Relaxed structures: FeCo3

Biaxial strain was applied to FeCo3 in the (010) plane. Positive strain is tensile. Indices refer to the conventional cell of the ordered crystal (Pmm2). On the hexagonal axes of the simpler crystal in which Fe and Co aren't told apart, (010) is of the type {0001}. The atoms and the rest of the lattice relaxed, so that the only stress is the imposed one.

FeCo3 (Pmm2), spin-polarized, relaxed in PBE (Quantum ESPRESSO):
{"group": "Pmm2", "cell": {"a": 2.513, "b": 4.111, "c": 4.306}, "sites": [["Co", "1b", 0, 0.5, 0.1724], ["Co", "1c", 0.5, 0, 0.3298], ["Co", "1d", 0.5, 0.5, 0.6685], ["Fe", "1a", 0, 0, 0.8294]]}

FeCo3 (Pmm2), -1% biaxial strain in the (010) plane, spin-polarized, relaxed in PBE (Quantum ESPRESSO):
{"group": "Pmm2", "cell": {"a": 2.484, "b": 4.138, "c": 4.269}, "sites": [["Co", "1b", 0, 0.5, 0.1709], ["Co", "1c", 0.5, 0, 0.3309], ["Co", "1d", 0.5, 0.5, 0.6671], ["Fe", "1a", 0, 0, 0.831]]}

FeCo3 (Pmm2), -2% biaxial strain in the (010) plane, spin-polarized, relaxed in PBE (Quantum ESPRESSO):
{"group": "Pmm2", "cell": {"a": 2.459, "b": 4.162, "c": 4.226}, "sites": [["Co", "1b", 0, 0.5, 0.1705], ["Co", "1c", 0.5, 0, 0.3311], ["Co", "1d", 0.5, 0.5, 0.667], ["Fe", "1a", 0, 0, 0.8314]]}

FeCo3 (Pmm2), -3% biaxial strain in the (010) plane, spin-polarized, relaxed in PBE (Quantum ESPRESSO):
{"group": "Pmm2", "cell": {"a": 2.434, "b": 4.187, "c": 4.183}, "sites": [["Co", "1b", 0, 0.5, 0.1703], ["Co", "1c", 0.5, 0, 0.3311], ["Co", "1d", 0.5, 0.5, 0.6671], ["Fe", "1a", 0, 0, 0.8315]]}

FeCo3 (Pmm2), -3% biaxial strain in the (010) plane, other dimensions held, spin-polarized, relaxed in PBE (Quantum ESPRESSO):
{"group": "Pmm2", "cell": {"a": 2.434, "b": 4.111, "c": 4.183}, "sites": [["Co", "1b", 0, 0.5, 0.1701], ["Co", "1c", 0.5, 0, 0.3313], ["Co", "1d", 0.5, 0.5, 0.667], ["Fe", "1a", 0, 0, 0.8316]]}
